Relaxed structures: WMo2

Films of WMo2 with (001) faces were cut to different thicknesses. Each has the bulk's composition, and bare surfaces. Indices refer to the conventional cell of the ordered crystal (Cmcm). On the cubic axes of the simpler crystal in which Mo and W aren't told apart, (001) is of the type {110}. The in-plane lattice was held at the bulk's, and all atoms relaxed.

WMo2 (Cmcm), relaxed in PBEsol:
{"group": "Cmcm", "cell": {"a": 3.14, "b": 13.312, "c": 4.436}, "sites": [["Mo", "4c", 0, 0.0835, 0.25], ["Mo", "4c", 0, 0.25, 0.75], ["W", "4c", 0, 0.4165, 0.25]]}

The (001) surface of WMo2 (Cmcm), 4.4 Å film, relaxed in PBEsol:
6
Lattice="6.8385 0 0 -0.7208 3.0561 0 0 0 15.2178" pbc="T T F"
Mo 1.074 0.253 6.557
W 5.401 1.274 6.643
Mo 2.881 2.292 6.609
Mo 3.237 0.764 8.609
W 0.717 1.782 8.575
Mo 5.043 2.803 8.661

The (001) surface of WMo2 (Cmcm), 6.7 Å film, relaxed in PBEsol:
9
Lattice="6.8385 0 0 -0.7208 3.0561 0 0 0 17.4356" pbc="T T F"
Mo 1.076 0.254 6.573
W 5.394 1.272 6.581
Mo 2.887 2.294 6.578
Mo 3.242 0.765 8.718
W 0.72 1.783 8.718
Mo 5.034 2.801 8.718
Mo 1.076 0.254 10.862
W 5.394 1.272 10.854
Mo 2.887 2.294 10.858

The (001) surface of WMo2 (Cmcm), 8.9 Å film, relaxed in PBEsol:
12
Lattice="6.8385 0 0 -0.7208 3.0561 0 0 0 19.6534" pbc="T T F"
Mo 1.065 0.251 6.564
W 5.393 1.272 6.58
Mo 2.899 2.297 6.574
Mo 3.24 0.764 8.709
W 0.719 1.783 8.7
Mo 5.035 2.801 8.724
Mo 1.083 0.255 10.929
Mo 2.877 2.292 10.945
W 5.399 1.273 10.953
Mo 3.219 0.759 13.079
W 0.725 1.784 13.073
Mo 5.053 2.805 13.089

The (001) surface of WMo2 (Cmcm), 11.1 Å film, relaxed in PBEsol:
15
Lattice="6.8385 0 0 -0.7208 3.0561 0 0 0 21.8712" pbc="T T F"
Mo 1.07 0.252 6.574
W 5.398 1.273 6.597
Mo 2.89 2.295 6.59
Mo 3.238 0.764 8.706
W 0.72 1.783 8.703
Mo 5.037 2.801 8.717
Mo 1.084 0.256 10.936
W 5.397 1.273 10.936
Mo 2.876 2.291 10.936
Mo 3.238 0.764 13.165
W 0.72 1.783 13.168
Mo 5.037 2.801 13.154
Mo 1.07 0.252 15.297
W 5.398 1.273 15.275
Mo 2.89 2.295 15.282
